Relaxed structures: Mo2Re2S5Te3

In Mo2Re2S5Te3, every Re atom was replaced by W or Pt. Each began in the structure of Mo2Re2S5Te3, and the atoms and the lattice relaxed within its symmetry.

Mo2Re2S5Te3 (P3m1), unstable to distortion according to a learned potential, relaxed in rVV10:
{"group": "P3m1", "cell": {"a": 3.371, "c": 25.854}, "sites": [["Mo", "1a", 0, 0, 0.1398], ["Mo", "1a", 0, 0, 0.6261], ["Re", "1c", "2/3", "1/3", 0.3691], ["Re", "1c", "2/3", "1/3", 0.8847], ["S", "1a", 0, 0, 0.3127], ["S", "1a", 0, 0, 0.4252], ["S", "1a", 0, 0, 0.939], ["S", "1c", "2/3", "1/3", 0.1975], ["S", "1c", "2/3", "1/3", 0.684], ["Te", "1a", 0, 0, 0.8063], ["Te", "1c", "2/3", "1/3", 0.0647], ["Te", "1c", "2/3", "1/3", 0.551]]}

Mo2Re2S5Te3 (P3m1), unstable to distortion according to a learned potential, relaxed in HSE06+D3(BJ):
{"group": "P3m1", "cell": {"a": 3.244, "c": 24.659}, "sites": [["Mo", "1a", 0, 0, 0.1391], ["Mo", "1a", 0, 0, 0.6264], ["Re", "1c", "2/3", "1/3", 0.3699], ["Re", "1c", "2/3", "1/3", 0.8845], ["S", "1a", 0, 0, 0.3115], ["S", "1a", 0, 0, 0.4282], ["S", "1a", 0, 0, 0.9411], ["S", "1c", "2/3", "1/3", 0.1988], ["S", "1c", "2/3", "1/3", 0.6863], ["Te", "1a", 0, 0, 0.8034], ["Te", "1c", "2/3", "1/3", 0.0618], ["Te", "1c", "2/3", "1/3", 0.5491]]}

Mo2W2S5Te3 (P3m1), relaxed in r2SCAN+D3(BJ):
{"group": "P3m1", "cell": {"a": 3.295, "c": 25.98}, "sites": [["Mo", "1a", 0, 0, 0.138], ["Mo", "1a", 0, 0, 0.6272], ["S", "1a", 0, 0, 0.3109], ["S", "1a", 0, 0, 0.4279], ["S", "1a", 0, 0, 0.9393], ["S", "1c", "2/3", "1/3", 0.195], ["S", "1c", "2/3", "1/3", 0.6843], ["Te", "1a", 0, 0, 0.8081], ["Te", "1c", "2/3", "1/3", 0.0643], ["Te", "1c", "2/3", "1/3", 0.5535], ["W", "1c", "2/3", "1/3", 0.3694], ["W", "1c", "2/3", "1/3", 0.882]]}

Mo2W2S5Te3 (P3m1), relaxed in rVV10:
{"group": "P3m1", "cell": {"a": 3.35, "c": 26.172}, "sites": [["Mo", "1a", 0, 0, 0.1386], ["Mo", "1a", 0, 0, 0.6271], ["S", "1a", 0, 0, 0.3102], ["S", "1a", 0, 0, 0.428], ["S", "1a", 0, 0, 0.9401], ["S", "1c", "2/3", "1/3", 0.1958], ["S", "1c", "2/3", "1/3", 0.6844], ["Te", "1a", 0, 0, 0.8077], ["Te", "1c", "2/3", "1/3", 0.064], ["Te", "1c", "2/3", "1/3", 0.5526], ["W", "1c", "2/3", "1/3", 0.3692], ["W", "1c", "2/3", "1/3", 0.8824]]}

Mo2W2S5Te3 (P3m1), relaxed in HSE06+D3(BJ):
{"group": "P3m1", "cell": {"a": 3.231, "c": 24.915}, "sites": [["Mo", "1a", 0, 0, 0.1374], ["Mo", "1a", 0, 0, 0.6277], ["S", "1a", 0, 0, 0.309], ["S", "1a", 0, 0, 0.4314], ["S", "1a", 0, 0, 0.9419], ["S", "1c", "2/3", "1/3", 0.1967], ["S", "1c", "2/3", "1/3", 0.6871], ["Te", "1a", 0, 0, 0.8047], ["Te", "1c", "2/3", "1/3", 0.0607], ["Te", "1c", "2/3", "1/3", 0.5511], ["W", "1c", "2/3", "1/3", 0.3703], ["W", "1c", "2/3", "1/3", 0.8819]]}

Mo2Pt2S5Te3 (P3m1), unstable to distortion according to a learned potential, relaxed in rVV10:
{"group": "P3m1", "cell": {"a": 3.467, "c": 25.146}, "sites": [["Mo", "1a", 0, 0, 0.1379], ["Mo", "1a", 0, 0, 0.6273], ["Pt", "1c", "2/3", "1/3", 0.364], ["Pt", "1c", "2/3", "1/3", 0.8895], ["S", "1a", 0, 0, 0.3086], ["S", "1a", 0, 0, 0.4246], ["S", "1a", 0, 0, 0.9443], ["S", "1c", "2/3", "1/3", 0.1954], ["S", "1c", "2/3", "1/3", 0.6853], ["Te", "1a", 0, 0, 0.81], ["Te", "1c", "2/3", "1/3", 0.0618], ["Te", "1c", "2/3", "1/3", 0.5512]]}

Mo2Pt2S5Te3 (P3m1), unstable to distortion according to a learned potential, relaxed in HSE06+D3(BJ):
{"group": "P3m1", "cell": {"a": 3.332, "c": 23.96}, "sites": [["Mo", "1a", 0, 0, 0.1367], ["Mo", "1a", 0, 0, 0.6274], ["Pt", "1c", "2/3", "1/3", 0.3642], ["Pt", "1c", "2/3", "1/3", 0.8896], ["S", "1a", 0, 0, 0.308], ["S", "1a", 0, 0, 0.4272], ["S", "1a", 0, 0, 0.9467], ["S", "1c", "2/3", "1/3", 0.1968], ["S", "1c", "2/3", "1/3", 0.6877], ["Te", "1a", 0, 0, 0.808], ["Te", "1c", "2/3", "1/3", 0.0587], ["Te", "1c", "2/3", "1/3", 0.5491]]}
